Computed properties of BaPd2Cd (Pmmn)

BaPd2Cd was modelled from BaPd2Ga (Pmmn) by replacing Ga by Cd.

How was it computed?
r2SCAN: meta-GGA DFT (our DFT code), gave the structure
HSE06: hybrid DFT (our DFT code), relaxed for itself
PBEsol: plane-wave DFT (our DFT code), relaxed for itself
SevenNet-l3i5: machine-learned potential, relaxed for itself

Computing times, on virtual CPUs of a shared AMD EPYC server
Method | k-points | One run
r2SCAN (our DFT code) | 9×6×6 | 2.5 min on 1 CPU
r2SCAN (VASP) | 9×6×6 | not given
PBEsol (our DFT code) | 9×6×6 | 93 s on 1 CPU
r2SCAN+SOC (our DFT code) | 9×6×6 | 2.2 min on 4 CPUs
TM (VASP) | 9×6×6 | not given
HSE06 (our DFT code) | 7×5×5 | 2.8 min on 6 CPUs
SevenNet-l3i5 | n/a | under 1 s on 1 CPU
One run is the wall time to compute the 8-atom cell from scratch, at fixed geometry with those k-points, plus any analysis of its bands, orbitals and charges, which differs between methods.

HSE06 tends to make a metal's bands too wide and its moments too large, so a GGA is often nearer to measurement. The density of states is a broadened average over interpolated bands, and can be 20% or more from the value at the Fermi level itself.

Where are the atoms?
The crystal is orthorhombic (Pmmn). Its primitive cell in extended XYZ format, in Å:
8
Lattice="4.6352 0 0 0 7.3995 0 0 0 5.9663" pbc="T T T"
Cd 2.318 0 2.109
Cd 0 3.7 3.857
Pd 2.318 2.27 3.679
Pd 0 1.43 2.287
Pd 2.318 5.13 3.679
Pd 0 5.97 2.287
Ba 2.318 3.7 0.851
Ba 0 0 5.115

What does the calculation predict?
Property | Method and value
Formation energy (eV/atom) | r2SCAN gives −0.558, HSE06 gives −0.657, PBEsol gives −0.477, SevenNet-l3i5 gives −0.532
Volume per atom (Å³) | r2SCAN gives 25.58, HSE06 gives 25.91, PBEsol gives 24.61, SevenNet-l3i5 gives 26.28
Bulk modulus (GPa) | PBEsol gives 44, SevenNet-l3i5 gives 34
Density of states at E_F (states/eV per atom) | r2SCAN gives 0.38, HSE06 gives 0.28, PBEsol gives 0.39
Shear modulus (GPa) | PBEsol gives 19, SevenNet-l3i5 gives 15
Debye temperature from elasticity (K) | PBEsol gives 177, SevenNet-l3i5 gives 162
Highest phonon at Γ (cm⁻¹) | PBEsol gives 205, SevenNet-l3i5 gives 194

It has no band gap in r2SCAN. It has none in HSE06 either.

What is known of its stability?
At 0 K, PBEsol finds no imaginary vibration at the zone centre.